Relaxed structures: La4CoCl5

One point defect at a time was put into La4CoCl5: Cl vacancy (site 1 of 3); Cl interstitial. The perfect cell has 30 atoms. Its lattice was held, and the atoms relaxed.

La4CoCl5 (C2/m), relaxed in r2SCAN:
{"group": "C2/m", "cell": {"a": 17.496, "b": 4.462, "c": 8.562, "beta": 112.2}, "sites": [["Cl", "2c", 0, 0, 0.5], ["Cl", "4i", 0.1596, 0.5, 0.8479], ["Cl", "4i", 0.1916, 0.5, 0.316], ["Co", "2a", 0, 0, 0], ["La", "4i", 0.0201, 0.5, 0.253], ["La", "4i", 0.1456, 0, 0.0709]]}

La4CoCl5 (C2/m), relaxed in PBEsol:
{"group": "C2/m", "cell": {"a": 17.199, "b": 4.367, "c": 8.353, "beta": 111.32}, "sites": [["Cl", "2c", 0, 0, 0.5], ["Cl", "4i", 0.1581, 0.5, 0.8373], ["Cl", "4i", 0.1925, 0.5, 0.312], ["Co", "2a", 0, 0, 0], ["La", "4i", 0.0213, 0.5, 0.2562], ["La", "4i", 0.1484, 0, 0.0657]]}

A neutral Cl vacancy (site 1 of 3) in La4CoCl5 (C2/m), 30-atom cell, relaxed in r2SCAN:
{"group": "P-1", "cell": {"a": 9.655, "b": 9.91, "c": 11.015, "alpha": 72.24, "beta": 89.16, "gamma": 68.51}, "sites": [["Cl", "2i", 0.1014, 0.5525, 0.6257], ["Cl", "2i", 0.1399, 0.0357, 0.0806], ["Cl", "2i", 0.1859, 0.6264, 0.2576], ["Cl", "2i", 0.2453, 0.1028, 0.717], ["Cl", "2i", 0.3395, 0.6602, 0.8367], ["Cl", "2i", 0.4263, 0.2196, 0.9598], ["Cl", "2i", 0.488, 0.6974, 0.4186], ["Co", "1c", 0, 0.5, 0], ["Co", "2i", 0.3295, 0.1625, 0.3348], ["La", "2i", 0.0082, 0.237, 0.2238], ["La", "2i", 0.098, 0.3273, 0.8781], ["La", "2i", 0.2275, 0.3307, 0.4581], ["La", "2i", 0.3145, 0.4338, 0.106], ["La", "2i", 0.3644, 0.886, 0.5732], ["La", "2i", 0.4241, 0.9919, 0.2136]]}

A neutral Cl vacancy (site 1 of 3) in La4CoCl5 (C2/m), 30-atom cell, relaxed in PBEsol:
{"group": "P-1", "cell": {"a": 9.425, "b": 9.811, "c": 10.81, "alpha": 71.57, "beta": 88.6, "gamma": 68.35}, "sites": [["Cl", "2i", 0.1074, 0.5602, 0.6224], ["Cl", "2i", 0.1429, 0.0361, 0.079], ["Cl", "2i", 0.1818, 0.6269, 0.2601], ["Cl", "2i", 0.2385, 0.0973, 0.7183], ["Cl", "2i", 0.3396, 0.6601, 0.8378], ["Cl", "2i", 0.4327, 0.2241, 0.9576], ["Cl", "2i", 0.4904, 0.6981, 0.4164], ["Co", "1c", 0, 0.5, 0], ["Co", "2i", 0.3293, 0.1624, 0.3357], ["La", "2i", 0.008, 0.2377, 0.2219], ["La", "2i", 0.105, 0.3257, 0.8729], ["La", "2i", 0.2205, 0.3337, 0.4635], ["La", "2i", 0.3132, 0.4357, 0.1066], ["La", "2i", 0.3665, 0.8847, 0.5732], ["La", "2i", 0.4298, 0.9918, 0.2094]]}

A neutral Cl interstitial in La4CoCl5 (C2/m), 30-atom cell, relaxed in r2SCAN:
31
Lattice="-2.9579 4.4617 8.0351 -5.7851 2.2308 -7.7313 -8.743 -6.6925 0.3038" pbc="T T T"
Cl -8.997 -0.024 -6.475
Cl -12.039 -1.945 -5.031
Cl -4.892 2.24 -4.148
Cl -8.139 2.299 -3.894
Cl -10.923 -4.47 -2.15
Cl -11.151 0.024 -2.137
La -8.335 0.037 -1.795
La -8.193 -4.508 -1.68
La -8.28 4.469 -1.693
Cl -5.466 0.012 -1.129
Cl -14.229 -2.122 -0.587
La -2.301 0.005 -0.524
La -11.021 -2.231 -0.247
La -11.029 2.222 -0.18
Co -0.029 -0.004 0.021
Co -8.712 -2.198 0.254
Co -8.722 2.196 0.264
La -6.356 -2.177 0.73
La -6.346 2.19 0.734
Cl -3.208 2.282 1.206
La -15.204 -0.01 1.43
Cl -11.948 -0.031 1.614
La -9.119 -0.013 2.329
La -9.162 -4.547 2.439
La -9.162 4.55 2.445
Cl -6.307 0.003 2.702
Cl -6.261 4.172 2.719
Cl -10.181 -2.238 4.32
Cl -10.15 2.187 4.313
Cl -5.313 2.212 5.619
Cl -8.38 -0.12 7.185

A neutral Cl interstitial in La4CoCl5 (C2/m), 30-atom cell, relaxed in PBEsol:
31
Lattice="-2.8373 4.3669 7.856 -5.7593 2.1835 -7.6362 -8.5966 -6.5504 0.2198" pbc="T T T"
Cl -8.913 -0.033 -6.343
Cl -11.869 -1.879 -5.072
Cl -4.774 2.192 -4.165
Cl -7.954 2.246 -3.883
Cl -11.017 0.02 -2.167
Cl -10.818 -4.373 -2.143
La -8.232 0.02 -1.856
La -8.104 -4.414 -1.74
La -8.179 4.39 -1.746
Cl -5.386 0.008 -1.267
Cl -14.001 -2.05 -0.771
La -2.34 0.001 -0.477
La -10.902 -2.177 -0.283
La -10.903 2.173 -0.233
Co -0.047 -0.003 0.021
Co -8.576 -2.152 0.17
Co -8.581 2.148 0.175
La -6.182 -2.13 0.596
La -6.173 2.141 0.594
La -14.898 -0.007 1.245
Cl -3.15 2.237 1.254
Cl -11.743 -0.022 1.561
La -8.925 -0.009 2.218
La -8.98 -4.443 2.333
La -8.982 4.446 2.342
Cl -6.143 0.004 2.543
Cl -6.117 4.058 2.577
Cl -9.975 -2.182 4.147
Cl -9.954 2.131 4.14
Cl -5.206 2.167 5.496
Cl -8.187 -0.141 6.903
